Relaxed structures: ScGe3O6H3

In ScGe3O6H3, every O atom was replaced by S or Se. Each began in the structure of ScGe3O6H3, and the atoms and the lattice relaxed within its symmetry.

ScGe3S6H3 (R3m), unstable to distortion according to a learned potential, relaxed in PBEsol (GPAW):
{"group": "R3m", "cell": {"a": 13.481, "c": 5.472}, "sites": [["Ge", "9b", 0.1678, 0.3357, 0.4522], ["H", "9b", 0.2043, 0.4085, 0.0069], ["S", "9b", 0.084, 0.1679, 0.6364], ["S", "9b", 0.2054, 0.1027, 0.1154], ["Sc", "3a", 0, 0, 0.9129]]}
